Monoclinic In4TeSeS2 from first principles

The starting structure is that of InSe (R3m), with 1/2 of the Se replaced by S and 1/4 of the Se replaced by Te in one ordered arrangement.

Method
PBE+D3(BJ): plane-wave DFT (our DFT code), gave the structure
HSE06@PBE: hybrid DFT (GPAW), at the PBE+D3(BJ) geometry
SevenNet-l3i5+D3(BJ): machine-learned potential, relaxed for itself
r2SCAN+D3(BJ): meta-GGA DFT (our DFT code), relaxed for itself

Computing times, on virtual CPUs of a shared Intel Xeon (Granite Rapids) server
Method | k-points | One run
PBE+D3(BJ) (our DFT code) | 7×4×7 | 2 min on 2 CPUs
r2SCAN+D3(BJ) (our DFT code) | 7×4×7 | 2.5 min on 2 CPUs
HSE06@PBE (GPAW) | 4×2×4 | not given
SevenNet-l3i5+D3(BJ) | n/a | under 1 s on 1 CPU
One run is the wall time to compute the 8-atom cell from scratch, at fixed geometry with those k-points, plus any analysis of its bands, orbitals and charges, which differs between methods.

Spin-orbit coupling is left out of the properties listed below, though the crystal holds Te. The formation energy's elemental references include the S8 molecule.

Structure
The crystal is monoclinic (Cm). Its primitive cell in extended XYZ format, in Å:
8
Lattice="0 4.0317 0 -0.9963 0 6.8889 8.5122 -2.0159 -0.0903" pbc="T T T"
S 7.101 2.016 2.038
S 3.623 0 2.833
Se 3.233 2.016 6.303
In 2.806 0 0.416
In 0.047 0 0.058
In 2.335 2.016 3.777
In -0.441 2.016 3.365
Te 6.235 0 5.415

Stability
At 0 K, PBE+D3(BJ) finds no imaginary vibration at the zone centre.

Properties
Property | PBE+D3(BJ) | HSE06@PBE | SevenNet-l3i5+D3(BJ) | r2SCAN+D3(BJ)
Band gap (eV) | 0.49 | 1.07 | n/a | 1.01
Formation energy (eV/atom) | −0.468 | n/a | −0.487 | −0.640
Volume per atom (Å³) | 29.51 | n/a | 29.82 | 29.91
Bulk modulus (GPa) | n/a | n/a | 27 | n/a
Harmonic-mean electron mass (m_e) | 0.108 | n/a | n/a | 0.162
Harmonic-mean hole mass (m_e) | 0.19 | n/a | n/a | 0.31

In PBE+D3(BJ) the gap is direct.